Relaxed structures: Hf2Si

In Hf2Si, every Si atom was replaced by Al, Sn or Pb. Each began in the structure of Hf2Si, and the atoms and the lattice relaxed within its symmetry.

Hf2Al (I4/mcm), relaxed in OFR2 (VASP):
{"group": "I4/mcm", "cell": {"a": 6.765, "c": 5.197}, "sites": [["Al", "4a", 0, 0, 0.25], ["Hf", "8h", 0.1514, 0.3486, 0.5]]}

Hf2Al (I4/mcm), relaxed in LDA (SIESTA):
{"group": "I4/mcm", "cell": {"a": 6.676, "c": 5.124}, "sites": [["Al", "4a", 0, 0, 0.25], ["Hf", "8h", 0.151, 0.349, 0.5]]}

Hf2Sn (I4/mcm), relaxed in LDA (VASP):
{"group": "I4/mcm", "cell": {"a": 6.764, "c": 5.534}, "sites": [["Hf", "8h", 0.1484, 0.3516, 0], ["Sn", "4a", 0, 0, 0.25]]}

Hf2Sn (I4/mcm), relaxed in r2SCAN+SOC (our DFT code):
{"group": "I4/mcm", "cell": {"a": 6.88, "c": 5.584}, "sites": [["Hf", "8h", 0.1495, 0.3505, 0.5], ["Sn", "4a", 0, 0, 0.25]]}

Hf2Sn (I4/mcm), relaxed in HSE12s (our DFT code):
{"group": "I4/mcm", "cell": {"a": 6.912, "c": 5.581}, "sites": [["Hf", "8h", 0.1498, 0.3502, 0.5], ["Sn", "4a", 0, 0, 0.25]]}

Hf2Sn (I4/mcm), relaxed in HSE06 (our DFT code):
{"group": "I4/mcm", "cell": {"a": 6.904, "c": 5.58}, "sites": [["Hf", "8h", 0.1496, 0.3504, 0.5], ["Sn", "4a", 0, 0, 0.25]]}

Hf2Pb (I4/mcm), relaxed in r2SCAN (our DFT code):
{"group": "I4/mcm", "cell": {"a": 6.935, "c": 5.743}, "sites": [["Hf", "8h", 0.1475, 0.3525, 0], ["Pb", "4a", 0, 0, 0.25]]}

Hf2Pb (I4/mcm), relaxed in r2SCAN+SOC (our DFT code):
{"group": "I4/mcm", "cell": {"a": 6.914, "c": 5.741}, "sites": [["Hf", "8h", 0.1479, 0.3521, 0], ["Pb", "4a", 0, 0, 0.25]]}

Hf2Pb (I4/mcm), relaxed in OFR2 (VASP):
{"group": "I4/mcm", "cell": {"a": 6.872, "c": 5.705}, "sites": [["Hf", "8h", 0.1475, 0.3525, 0], ["Pb", "4a", 0, 0, 0.25]]}

Hf2Pb (I4/mcm), relaxed in HSE06 (our DFT code):
{"group": "I4/mcm", "cell": {"a": 6.954, "c": 5.726}, "sites": [["Hf", "8h", 0.1478, 0.3522, 0], ["Pb", "4a", 0, 0, 0.25]]}

Hf2Al (I4/mcm), held on the lattice of Hf2Si, relaxed in r2SCAN (our DFT code):
{"group": "I4/mcm", "cell": {"a": 6.559, "c": 5.168}, "sites": [["Al", "4a", 0, 0, 0.25], ["Hf", "8h", 0.1515, 0.3485, 0.5]]}

Hf2Al (I4/mcm), held on the lattice of Hf2Si, relaxed in PBEsol (our DFT code):
{"group": "I4/mcm", "cell": {"a": 6.511, "c": 5.143}, "sites": [["Al", "4a", 0, 0, 0.25], ["Hf", "8h", 0.1513, 0.3487, 0.5]]}

Hf2Al (I4/mcm), held on the lattice of Hf2Si, relaxed in r2SCAN+SOC (our DFT code):
{"group": "I4/mcm", "cell": {"a": 6.555, "c": 5.162}, "sites": [["Al", "4a", 0, 0, 0.25], ["Hf", "8h", 0.1514, 0.3486, 0.5]]}

Hf2Al (I4/mcm), held on the lattice of Hf2Si, relaxed in OFR2 (VASP):
{"group": "I4/mcm", "cell": {"a": 6.519, "c": 5.139}, "sites": [["Al", "4a", 0, 0, 0.25], ["Hf", "8h", 0.1515, 0.3485, 0.5]]}

Hf2Al (I4/mcm), held on the lattice of Hf2Si, relaxed in HSE06 (our DFT code):
{"group": "I4/mcm", "cell": {"a": 6.583, "c": 5.176}, "sites": [["Al", "4a", 0, 0, 0.25], ["Hf", "8h", 0.1512, 0.3488, 0.5]]}

Hf2Al (I4/mcm), held on the lattice of Hf2Si, relaxed in LDA (SIESTA):
{"group": "I4/mcm", "cell": {"a": 6.441, "c": 5.103}, "sites": [["Al", "4a", 0, 0, 0.25], ["Hf", "8h", 0.1511, 0.3489, 0.5]]}
